Cubic IrRhZnGa from first principles

The starting structure is a calculated one from the Open Quantum Materials Database.

Our DFT code relaxed the cell in r2SCAN, with our DFT code's soft PAW datasets, plane waves to 500 eV, Gaussian smearing of 0.1 eV. A copy was also relaxed with the hybrid HSE06 (our DFT code).

Computing times, on virtual CPUs of a shared Intel Xeon server
Method | k-points | One run
r2SCAN (our DFT code) | 11×11×11 | 42 s on 1 CPU
r2SCAN-L (VASP) | 11×11×11 | not given
r2SCAN+rVV10+SOC (our DFT code) | 11×11×11 | 1.7 min on 1 CPU
HSE06 (our DFT code) | 9×9×9 | 49 s on 4 CPUs
PBEsol+DMFT (w2dynamics) | 18×18×18 | not given
One run is the wall time to compute the 4-atom cell from scratch, at fixed geometry with those k-points, plus any analysis of its bands, orbitals and charges, which differs between methods. DMFT's k-points and times are for primitive cells, which can have fewer atoms, and one run covers its bands and all the iterations of its loop.

The plasma energy is the unscreened one, from the bands' slopes on the Fermi surface, which was sampled on a fine grid of its own, and not on the k-mesh. It is not the plasmon's energy, which is shifted by transitions between bands. Among metals that have been measured, Drude fits to optical data mostly come within 10% of such values for simple and noble metals. They are up to about 40% lower for transition metals and their compounds, and lower still for strongly correlated ones. Spin-orbit coupling can matter with Ir: in tests on metals with 5d elements, it lowered the plasma energy by 5% typically and 17% at most. The resistivity is only the part that phonons cause in a perfect, ordered crystal, by the Boltzmann equation with harmonic phonons and no thermal expansion. In tests, half of 74 compounds measured 1.1 to 2 times r2SCAN's value, or 1.2 to 2.1 times PBEsol's, in part from their defects. A quarter measured more, carbides often several times as much, and a few about a third less than was computed. Spin-orbit coupling is left out, and can matter with Ir: in tests with Ta, W, Re, Ir and Pt, leaving it out put the resistivity 4 to 36% low. HSE06 tends to make a metal's bands too wide and its moments too large, so a GGA is often nearer to measurement.

The crystal is cubic (F-43m). Its primitive cell in extended XYZ format, in Å:
4
Lattice="0 2.9984 2.9984 2.9984 0 2.9984 2.9984 2.9984 0" pbc="T T T"
Zn 4.498 4.498 4.498
Ga 1.499 1.499 1.499
Rh 0 0 0
Ir 2.998 2.998 2.998

Formation energy (eV/atom): r2SCAN gives −0.543, HSE06 gives −0.680
Volume per atom (Å³): r2SCAN gives 13.48, HSE06 gives 13.48
Resistivity from phonons at 300 K (mean over directions), in μΩ cm: r2SCAN gives 3.09
Drude plasma energy (mean over directions), in eV: r2SCAN gives 6.50

It has no band gap in r2SCAN, and the states at the Fermi level are mainly Ir d and Rh d. It has none in HSE06 either. Dynamical mean-field theory (PBEsol+DMFT in w2dynamics; U = 4.5 eV and J = 0.67 eV on Rh d) describes the paramagnet at 600 K. Such results depend on U and J. The paramagnet is a Fermi liquid. It has a mass enhancement of 1.0 and no large unscreened d moment.

At 0 K, r2SCAN finds no imaginary vibration in a supercell of 256 atoms.